Crystal record: MgPt8 (I4/mmm)

The starting structure is a calculated one from the Open Quantum Materials Database.

How was it computed?
We optimised the atoms and lattice with plane-wave r2SCAN in our DFT code, keeping the symmetry. We then ran the hybrid HSE06 (our DFT code) on the result. For comparison we relaxed it with PBEsol (our DFT code) and the machine-learned potential PET-OMAD-S.

Computing times, on virtual CPUs of a shared Intel Xeon server
Method | k-points | One run
r2SCAN (our DFT code) | 8×8×8 | 2.4 min on 2 CPUs
r2SCAN (VASP) | 8×8×8 | not given
PBEsol (our DFT code) | 8×8×8 | 3.2 min on 1 CPU
HSE06 (our DFT code) | 8×8×8 | 3.9 min on 12 CPUs
HISS (our DFT code) | 8×8×8 | 4.4 min on 12 CPUs
PET-OMAD-S | n/a | under 1 s on 1 CPU
One run is the wall time to compute the 9-atom cell from scratch, at fixed geometry with those k-points, plus any analysis of its bands, orbitals and charges, which differs between methods.

HSE06 tends to make a metal's bands too wide and its moments too large, so a GGA is often nearer to measurement. The density of states is a broadened average over interpolated bands, and can be 20% or more from the value at the Fermi level itself.

Where are the atoms?
Tetragonal, I4/mmm (No. 139), with a = 8.349 Å, c = 3.927 Å
Mg 2a (0, 0, 0)
Pt 8h (0.336, 0.336, 0), 8i (0, 0.330, 0)

What is known of its stability?
At 0 K, PBEsol finds no imaginary vibration at the zone centre.

What does the calculation predict?
Property | Method and value
Formation energy (eV/atom) | r2SCAN gives −0.296, PBEsol gives −0.264, PET-OMAD-S gives −0.262
Volume per atom (Å³) | r2SCAN gives 15.21, PBEsol gives 14.97, PET-OMAD-S gives 14.95
Bulk modulus (GPa) | PBEsol gives 254, PET-OMAD-S gives 241
Density of states at E_F (states/eV per atom) | r2SCAN gives 0.89, HSE06 gives 0.70, PBEsol gives 0.94
Shear modulus (GPa) | PBEsol gives 94, PET-OMAD-S gives 79
Debye temperature from elasticity (K) | PBEsol gives 298, PET-OMAD-S gives 273
Highest phonon at Γ (cm⁻¹) | PBEsol gives 303, PET-OMAD-S gives 300

It has no band gap in r2SCAN, and the states at the Fermi level are mainly Pt d. It has none in HSE06 or HISS either. The force field EAM disagrees on the shear modulus, giving 54 GPa.